Relaxed structures: SrNiF6

Films of SrNiF6 with (11-20) faces were cut to different thicknesses. Each has the bulk's composition, and bare surfaces. The in-plane lattice was held at the bulk's, and all atoms relaxed.

SrNiF6 (R-3m), relaxed in HSE06 (our DFT code):
{"group": "R-3m", "cell": {"a": 7.179, "c": 6.662}, "sites": [["F", "18h", 0.107, 0.5535, 0.3264], ["Ni", "3b", 0, 0, 0.5], ["Sr", "3a", 0, 0, 0]]}

SrNiF6 (R-3m), relaxed in PBEsol (our DFT code):
{"group": "R-3m", "cell": {"a": 7.133, "c": 6.582}, "sites": [["F", "18h", 0.104, 0.552, 0.3305], ["Ni", "3b", 0, 0, 0.5], ["Sr", "3a", 0, 0, 0]]}

SrNiF6 (R-3m), relaxed in r2SCAN+rVV10 (our DFT code):
{"group": "R-3m", "cell": {"a": 7.05, "c": 6.596}, "sites": [["F", "18h", 0.1019, 0.551, 0.3285], ["Ni", "3b", 0, 0, 0.5], ["Sr", "3a", 0, 0, 0]]}

SrNiF6 (R-3m), relaxed in PBEsol+U (SIESTA):
{"group": "R-3m", "cell": {"a": 7.141, "c": 6.622}, "sites": [["F", "18h", 0.1034, 0.5517, 0.3306], ["Ni", "3b", 0, 0, 0.5], ["Sr", "3a", 0, 0, 0]]}

The (11-20) surface of SrNiF6 (R-3m), 3.6 Å film, relaxed in HSE06 (our DFT code):
8
Lattice="4.7047 0.0081 0 -1.5737 5.8682 0 0 0 15.4536" pbc="T T F"
F 3.33 0.83 6.503
F -0.199 5.046 6.503
Ni 2.352 0.004 7.727
F 1.333 1.476 7.727
Sr -0.787 2.934 7.727
F 1.798 4.4 7.727
F 3.33 0.83 8.95
F -0.199 5.046 8.95

The (11-20) surface of SrNiF6 (R-3m), 3.6 Å film, relaxed in PBEsol (our DFT code):
8
Lattice="4.6663 -0.0001 0 -1.571 5.8094 0 0 0 15.4536" pbc="T T F"
F 3.348 0.8 6.494
F -0.252 5.009 6.494
Ni 2.333 0 7.727
F 1.372 1.529 7.727
Sr -0.785 2.905 7.727
F 1.723 4.28 7.727
F 3.348 0.8 8.96
F -0.252 5.009 8.96

The (11-20) surface of SrNiF6 (R-3m), 3.6 Å film, relaxed in r2SCAN (our DFT code):
8
Lattice="4.6589 0.0202 0 -1.5433 5.8273 0 0 0 15.4536" pbc="T T F"
F 3.345 0.8 6.498
F -0.229 5.047 6.498
Ni 2.329 0.01 7.727
F 1.368 1.532 7.727
Sr -0.772 2.914 7.727
F 1.748 4.316 7.727
F 3.345 0.8 8.956
F -0.229 5.047 8.956

The (11-20) surface of SrNiF6 (R-3m), 3.6 Å film, relaxed in r2SCAN+rVV10 (our DFT code):
8
Lattice="4.6262 0.0264 0 -1.5246 5.7948 0 0 0 15.4536" pbc="T T F"
F 3.337 0.79 6.499
F -0.235 5.031 6.499
Ni 2.313 0.013 7.727
F 1.371 1.543 7.727
Sr -0.762 2.897 7.727
F 1.73 4.278 7.727
F 3.337 0.79 8.955
F -0.235 5.031 8.955

The (11-20) surface of SrNiF6 (R-3m), 3.6 Å film, relaxed in PBEsol+U (SIESTA):
8
Lattice="4.6764 0.0095 0 -1.5625 5.8348 0 0 0 15.4536" pbc="T T F"
F 3.371 0.791 6.489
F -0.257 5.053 6.489
Ni 2.338 0.005 7.727
F 1.404 1.562 7.727
Sr -0.781 2.917 7.727
F 1.71 4.282 7.727
F 3.371 0.791 8.965
F -0.257 5.053 8.965

The (11-20) surface of SrNiF6 (R-3m), 7.1 Å film, relaxed in HSE06 (our DFT code):
16
Lattice="4.7047 0.0081 0 -1.5737 5.8682 0 0 0 19.02" pbc="T T F"
F 3.417 0.718 6.454
F -0.286 5.158 6.454
Ni 2.352 0.004 7.635
F 1.506 1.567 7.632
F 1.625 4.309 7.632
Sr -0.787 2.934 7.92
F 3.437 0.666 8.902
F -0.306 5.21 8.902
F 0.481 2.276 10.118
F 2.65 3.6 10.118
Sr 0 0 11.1
F 2.412 1.375 11.388
Ni 1.565 2.938 11.385
F 0.719 4.501 11.388
F 0.501 2.224 12.566
F 2.63 3.652 12.566

The (11-20) surface of SrNiF6 (R-3m), 7.1 Å film, relaxed in PBEsol (our DFT code):
16
Lattice="4.6663 -0.0001 0 -1.571 5.8094 0 0 0 19.02" pbc="T T F"
F 3.418 0.715 6.464
F -0.323 5.094 6.464
F 1.505 1.59 7.645
F 1.591 4.219 7.645
Ni 2.333 0 7.654
Sr -0.785 2.905 7.913
F 3.429 0.659 8.928
F -0.334 5.151 8.928
F 0.451 2.246 10.092
F 2.644 3.563 10.092
Sr 0 0 11.107
F 2.376 1.315 11.375
Ni 1.548 2.905 11.366
F 0.719 4.495 11.375
F 0.462 2.19 12.556
F 2.633 3.62 12.556

The (11-20) surface of SrNiF6 (R-3m), 7.1 Å film, relaxed in r2SCAN (our DFT code):
16
Lattice="4.6589 0.0202 0 -1.5433 5.8273 0 0 0 19.02" pbc="T T F"
F 3.41 0.719 6.469
F -0.294 5.128 6.469
F 1.492 1.589 7.649
F 1.624 4.259 7.649
Ni 2.329 0.01 7.656
Sr -0.772 2.914 7.91
F 3.42 0.666 8.928
F -0.305 5.181 8.928
F 0.467 2.268 10.092
F 2.648 3.58 10.092
Sr 0 0 11.109
F 2.395 1.345 11.371
Ni 1.558 2.924 11.364
F 0.72 4.502 11.371
F 0.478 2.215 12.551
F 2.638 3.633 12.551

The (11-20) surface of SrNiF6 (R-3m), 7.1 Å film, relaxed in r2SCAN+rVV10 (our DFT code):
16
Lattice="4.6262 0.0264 0 -1.5246 5.7948 0 0 0 19.02" pbc="T T F"
F 3.394 0.719 6.479
F -0.293 5.102 6.479
Ni 2.313 0.013 7.665
F 1.479 1.591 7.657
F 1.622 4.23 7.657
Sr -0.762 2.897 7.91
F 3.401 0.666 8.936
F -0.3 5.155 8.936
F 0.463 2.258 10.084
F 2.639 3.564 10.084
Sr 0 0 11.11
F 2.384 1.333 11.363
Ni 1.551 2.911 11.355
F 0.717 4.488 11.363
F 0.47 2.204 12.541
F 2.632 3.617 12.541

The (11-20) surface of SrNiF6 (R-3m), 7.1 Å film, relaxed in PBEsol+U (SIESTA):
16
Lattice="4.6764 0.0095 0 -1.5625 5.8348 0 0 0 19.02" pbc="T T F"
F 3.434 0.713 6.456
F -0.32 5.131 6.456
F 1.517 1.609 7.644
F 1.597 4.235 7.644
Ni 2.338 0.005 7.652
Sr -0.781 2.917 7.904
F 3.441 0.666 8.931
F -0.327 5.178 8.931
F 0.454 2.261 10.089
F 2.66 3.583 10.089
Sr 0 0 11.116
F 2.378 1.318 11.376
Ni 1.557 2.922 11.368
F 0.735 4.526 11.376
F 0.461 2.213 12.564
F 2.653 3.631 12.564

The (11-20) surface of SrNiF6 (R-3m), 10.7 Å film, relaxed in HSE06 (our DFT code):
24
Lattice="4.7047 0.0081 0 -1.5737 5.8682 0 0 0 22.5863" pbc="T T F"
F 3.415 0.725 6.444
F -0.284 5.151 6.444
Ni 2.352 0.004 7.633
F 1.501 1.566 7.623
F 1.63 4.31 7.623
Sr -0.787 2.934 7.831
F 3.437 0.674 8.89
F -0.306 5.203 8.89
F 0.45 2.322 10.077
F 2.681 3.554 10.077
Sr 0 0 11.293
F 2.314 1.342 11.293
Ni 1.565 2.938 11.293
F 0.817 4.534 11.293
F 0.45 2.322 12.509
F 2.681 3.554 12.509
F 3.437 0.674 13.696
F -0.306 5.203 13.696
Sr -0.787 2.934 14.755
Ni 2.352 0.004 14.953
F 1.501 1.566 14.963
F 1.63 4.31 14.963
F 3.415 0.725 16.142
F -0.284 5.151 16.142

The (11-20) surface of SrNiF6 (R-3m), 10.7 Å film, relaxed in PBEsol (our DFT code):
24
Lattice="4.6663 -0.0001 0 -1.571 5.8094 0 0 0 22.5863" pbc="T T F"
F 3.417 0.717 6.467
F -0.321 5.092 6.467
Ni 2.333 0 7.665
F 1.504 1.591 7.651
F 1.591 4.218 7.651
Sr -0.785 2.905 7.853
F 3.433 0.662 8.93
F -0.338 5.147 8.93
F 0.422 2.276 10.068
F 2.673 3.533 10.068
Sr 0 0 11.293
F 2.3 1.292 11.293
Ni 1.548 2.905 11.293
F 0.795 4.517 11.293
F 0.422 2.276 12.518
F 2.673 3.533 12.518
F 3.433 0.662 13.657
F -0.338 5.147 13.657
Sr -0.785 2.905 14.734
Ni 2.333 0 14.921
F 1.504 1.591 14.935
F 1.591 4.218 14.935
F 3.417 0.717 16.119
F -0.321 5.092 16.119

The (11-20) surface of SrNiF6 (R-3m), 10.7 Å film, relaxed in r2SCAN (our DFT code):
24
Lattice="4.6589 0.0202 0 -1.5433 5.8273 0 0 0 22.5863" pbc="T T F"
F 3.409 0.719 6.481
F -0.293 5.128 6.481
Ni 2.329 0.01 7.677
F 1.495 1.591 7.664
F 1.621 4.256 7.664
Sr -0.772 2.914 7.855
F 3.426 0.668 8.939
F -0.31 5.18 8.939
F 0.437 2.303 10.07
F 2.678 3.544 10.07
Sr 0 0 11.293
F 2.313 1.32 11.293
Ni 1.558 2.924 11.293
F 0.802 4.527 11.293
F 0.437 2.303 12.516
F 2.678 3.544 12.516
F 3.426 0.668 13.647
F -0.31 5.18 13.647
Sr -0.772 2.914 14.732
Ni 2.329 0.01 14.909
F 1.495 1.591 14.923
F 1.621 4.256 14.923
F 3.409 0.719 16.105
F -0.293 5.128 16.105

The (11-20) surface of SrNiF6 (R-3m), 10.7 Å film, relaxed in r2SCAN+rVV10 (our DFT code):
24
Lattice="4.6262 0.0264 0 -1.5246 5.7948 0 0 0 22.5863" pbc="T T F"
F 3.395 0.717 6.508
F -0.293 5.104 6.508
Ni 2.313 0.013 7.703
F 1.485 1.594 7.689
F 1.617 4.227 7.689
Sr -0.762 2.897 7.873
F 3.409 0.665 8.964
F -0.308 5.156 8.964
F 0.433 2.29 10.071
F 2.669 3.531 10.071
Sr 0 0 11.293
F 2.306 1.31 11.293
Ni 1.551 2.911 11.293
F 0.795 4.511 11.293
F 0.433 2.29 12.515
F 2.669 3.531 12.515
F 3.409 0.665 13.622
F -0.308 5.156 13.622
Sr -0.762 2.897 14.713
Ni 2.313 0.013 14.883
F 1.485 1.594 14.897
F 1.617 4.227 14.897
F 3.395 0.717 16.078
F -0.293 5.104 16.078

The (11-20) surface of SrNiF6 (R-3m), 10.7 Å film, relaxed in PBEsol+U (SIESTA):
24
Lattice="4.6764 0.0095 0 -1.5625 5.8348 0 0 0 22.5863" pbc="T T F"
F 3.433 0.714 6.464
F -0.319 5.13 6.464
Ni 2.338 0.005 7.669
F 1.52 1.612 7.655
F 1.594 4.232 7.655
Sr -0.781 2.917 7.846
F 3.448 0.666 8.938
F -0.334 5.179 8.938
F 0.426 2.289 10.064
F 2.688 3.555 10.064
Sr 0 0 11.293
F 2.311 1.302 11.293
Ni 1.557 2.922 11.293
F 0.803 4.543 11.293
F 0.426 2.289 12.523
F 2.688 3.555 12.523
F 3.448 0.666 13.648
F -0.334 5.179 13.648
Sr -0.781 2.917 14.74
Ni 2.338 0.005 14.917
F 1.52 1.612 14.932
F 1.594 4.232 14.932
F 3.433 0.714 16.122
F -0.319 5.13 16.122
